Relaxed structures: VB3

In VB3, every V atom was replaced by Ti, Mo or Ta. Each began in the structure of VB3, and the atoms and the lattice relaxed within its symmetry.

VB3 (C2/m), relaxed in BEEF-vdW (VASP):
{"group": "C2/m", "cell": {"a": 7.619, "b": 2.945, "c": 5.906, "beta": 110.36}, "sites": [["B", "4i", 0.0372, 0.5, 0.876], ["B", "4i", 0.0547, 0, 0.7145], ["B", "4i", 0.1901, 0, 0.5257], ["V", "4i", 0.1918, 0, 0.1663]]}

VB3 (C2/m), relaxed in LDA (GPAW):
{"group": "C2/m", "cell": {"a": 7.515, "b": 2.908, "c": 5.825, "beta": 110.65}, "sites": [["B", "4i", 0.0373, 0.5, 0.8763], ["B", "4i", 0.0551, 0, 0.7149], ["B", "4i", 0.1903, 0, 0.5257], ["V", "4i", 0.1918, 0, 0.1662]]}

VB3 (C2/m), relaxed in HSE03+SOC (our DFT code):
{"group": "C2/m", "cell": {"a": 7.549, "b": 2.929, "c": 5.867, "beta": 110.47}, "sites": [["B", "4i", 0.0377, 0.5, 0.8771], ["B", "4i", 0.0549, 0, 0.7151], ["B", "4i", 0.1905, 0, 0.5263], ["V", "4i", 0.1916, 0, 0.1669]]}

TiB3 (C2/m), relaxed in r2SCAN (our DFT code):
{"group": "C2/m", "cell": {"a": 7.926, "b": 3.039, "c": 5.99, "beta": 109.62}, "sites": [["B", "4i", 0.0393, 0.5, 0.8802], ["B", "4i", 0.0583, 0, 0.7247], ["B", "4i", 0.186, 0, 0.5208], ["Ti", "4i", 0.1929, 0, 0.1635]]}

TiB3 (C2/m), relaxed in PBEsol (our DFT code):
{"group": "C2/m", "cell": {"a": 7.887, "b": 3.023, "c": 5.961, "beta": 110.23}, "sites": [["B", "4i", 0.0373, 0.5, 0.8778], ["B", "4i", 0.058, 0, 0.7236], ["B", "4i", 0.1867, 0, 0.5214], ["Ti", "4i", 0.1931, 0, 0.1624]]}

TiB3 (C2/m), relaxed in r2SCAN+rVV10 (our DFT code):
{"group": "C2/m", "cell": {"a": 7.92, "b": 3.035, "c": 5.984, "beta": 109.71}, "sites": [["B", "4i", 0.0391, 0.5, 0.8799], ["B", "4i", 0.0582, 0, 0.7244], ["B", "4i", 0.186, 0, 0.5208], ["Ti", "4i", 0.193, 0, 0.1633]]}

TiB3 (C2/m), relaxed in HSE06 (our DFT code):
{"group": "C2/m", "cell": {"a": 7.89, "b": 3.032, "c": 5.966, "beta": 109.85}, "sites": [["B", "4i", 0.0397, 0.5, 0.8808], ["B", "4i", 0.0584, 0, 0.725], ["B", "4i", 0.1856, 0, 0.5203], ["Ti", "4i", 0.1929, 0, 0.1637]]}

TiB3 (C2/m), relaxed in HSE03+SOC (our DFT code):
{"group": "C2/m", "cell": {"a": 7.894, "b": 3.032, "c": 5.969, "beta": 109.84}, "sites": [["B", "4i", 0.0395, 0.5, 0.8806], ["B", "4i", 0.0584, 0, 0.725], ["B", "4i", 0.1858, 0, 0.5205], ["Ti", "4i", 0.193, 0, 0.1636]]}

MoB3 (C2/m), relaxed in PBEsol (our DFT code):
{"group": "C2/m", "cell": {"a": 7.878, "b": 3.0, "c": 6.016, "beta": 109.14}, "sites": [["B", "4i", 0.0318, 0.5, 0.8646], ["B", "4i", 0.0441, 0, 0.6915], ["B", "4i", 0.1932, 0, 0.5296], ["Mo", "4i", 0.1901, 0, 0.1677]]}

MoB3 (C2/m), relaxed in r2SCAN+rVV10 (our DFT code):
{"group": "C2/m", "cell": {"a": 7.899, "b": 3.009, "c": 6.027, "beta": 108.73}, "sites": [["B", "4i", 0.0322, 0.5, 0.8647], ["B", "4i", 0.0448, 0, 0.6926], ["B", "4i", 0.1929, 0, 0.5297], ["Mo", "4i", 0.1891, 0, 0.1679]]}

MoB3 (C2/m), relaxed in HSE06 (our DFT code):
{"group": "C2/m", "cell": {"a": 7.863, "b": 3.005, "c": 6.004, "beta": 108.88}, "sites": [["B", "4i", 0.0311, 0.5, 0.8637], ["B", "4i", 0.0435, 0, 0.69], ["B", "4i", 0.1939, 0, 0.5304], ["Mo", "4i", 0.1893, 0, 0.1683]]}

MoB3 (C2/m), relaxed in HSE03+SOC (our DFT code):
{"group": "C2/m", "cell": {"a": 7.869, "b": 3.005, "c": 6.008, "beta": 108.86}, "sites": [["B", "4i", 0.0313, 0.5, 0.864], ["B", "4i", 0.0439, 0, 0.6907], ["B", "4i", 0.1937, 0, 0.5303], ["Mo", "4i", 0.1893, 0, 0.1683]]}

TaB3 (C2/m), relaxed in PBEsol (our DFT code):
{"group": "C2/m", "cell": {"a": 8.347, "b": 3.03, "c": 6.178, "beta": 95.24}, "sites": [["B", "4i", 0.0548, 0.5, 0.8779], ["B", "4i", 0.116, 0, 0.7793], ["B", "4i", 0.2304, 0, 0.5555], ["Ta", "4i", 0.1633, 0, 0.1702]]}

TaB3 (C2/m), relaxed in BEEF-vdW (VASP):
{"group": "C2/m", "cell": {"a": 8.424, "b": 3.041, "c": 6.218, "beta": 94.77}, "sites": [["B", "4i", 0.0549, 0.5, 0.8772], ["B", "4i", 0.1158, 0, 0.7785], ["B", "4i", 0.2297, 0, 0.5551], ["Ta", "4i", 0.1628, 0, 0.1704]]}

TaB3 (C2/m), relaxed in LDA (GPAW):
{"group": "C2/m", "cell": {"a": 8.291, "b": 3.009, "c": 6.13, "beta": 95.14}, "sites": [["B", "4i", 0.055, 0.5, 0.8784], ["B", "4i", 0.1163, 0, 0.7798], ["B", "4i", 0.2305, 0, 0.5557], ["Ta", "4i", 0.1632, 0, 0.1704]]}

TaB3 (C2/m), relaxed in r2SCAN+rVV10 (our DFT code):
{"group": "C2/m", "cell": {"a": 8.377, "b": 3.03, "c": 6.193, "beta": 94.9}, "sites": [["B", "4i", 0.0549, 0.5, 0.8774], ["B", "4i", 0.1162, 0, 0.7794], ["B", "4i", 0.2303, 0, 0.5553], ["Ta", "4i", 0.1628, 0, 0.1705]]}

TaB3 (C2/m), relaxed in HSE06 (our DFT code):
{"group": "C2/m", "cell": {"a": 8.375, "b": 3.027, "c": 6.196, "beta": 94.7}, "sites": [["B", "4i", 0.0554, 0.5, 0.8781], ["B", "4i", 0.1174, 0, 0.7813], ["B", "4i", 0.2308, 0, 0.5557], ["Ta", "4i", 0.1624, 0, 0.1715]]}

TaB3 (C2/m), relaxed in HSE03+SOC (our DFT code):
{"group": "C2/m", "cell": {"a": 8.376, "b": 3.028, "c": 6.197, "beta": 94.74}, "sites": [["B", "4i", 0.0553, 0.5, 0.8781], ["B", "4i", 0.1172, 0, 0.781], ["B", "4i", 0.2307, 0, 0.5556], ["Ta", "4i", 0.1625, 0, 0.1714]]}

TaB3 (C2/m), held on the lattice of VB3, relaxed in r2SCAN (our DFT code):
{"group": "C2/m", "cell": {"a": 7.588, "b": 2.941, "c": 5.89, "beta": 110.29}, "sites": [["B", "4i", 0.0323, 0.5, 0.8664], ["B", "4i", 0.0462, 0, 0.6959], ["B", "4i", 0.1901, 0, 0.5253], ["Ta", "4i", 0.1929, 0, 0.1662]]}

TaB3 (C2/m), held on the lattice of VB3, relaxed in PBEsol (our DFT code):
{"group": "C2/m", "cell": {"a": 7.565, "b": 2.929, "c": 5.872, "beta": 110.68}, "sites": [["B", "4i", 0.0315, 0.5, 0.8656], ["B", "4i", 0.0458, 0, 0.6951], ["B", "4i", 0.1905, 0, 0.5256], ["Ta", "4i", 0.1934, 0, 0.1659]]}

TaB3 (C2/m), held on the lattice of VB3, relaxed in r2SCAN+rVV10 (our DFT code):
{"group": "C2/m", "cell": {"a": 7.582, "b": 2.938, "c": 5.884, "beta": 110.35}, "sites": [["B", "4i", 0.0322, 0.5, 0.8662], ["B", "4i", 0.0461, 0, 0.6957], ["B", "4i", 0.1902, 0, 0.5253], ["Ta", "4i", 0.1929, 0, 0.1661]]}

TaB3 (C2/m), held on the lattice of VB3, relaxed in HSE06 (our DFT code):
{"group": "C2/m", "cell": {"a": 7.543, "b": 2.927, "c": 5.865, "beta": 110.47}, "sites": [["B", "4i", 0.0319, 0.5, 0.866], ["B", "4i", 0.046, 0, 0.6954], ["B", "4i", 0.1903, 0, 0.5253], ["Ta", "4i", 0.1931, 0, 0.1663]]}

TaB3 (C2/m), held on the lattice of VB3, relaxed in HSE03+SOC (our DFT code):
{"group": "C2/m", "cell": {"a": 7.549, "b": 2.929, "c": 5.867, "beta": 110.47}, "sites": [["B", "4i", 0.0319, 0.5, 0.8659], ["B", "4i", 0.046, 0, 0.6954], ["B", "4i", 0.1904, 0, 0.5253], ["Ta", "4i", 0.1931, 0, 0.1662]]}
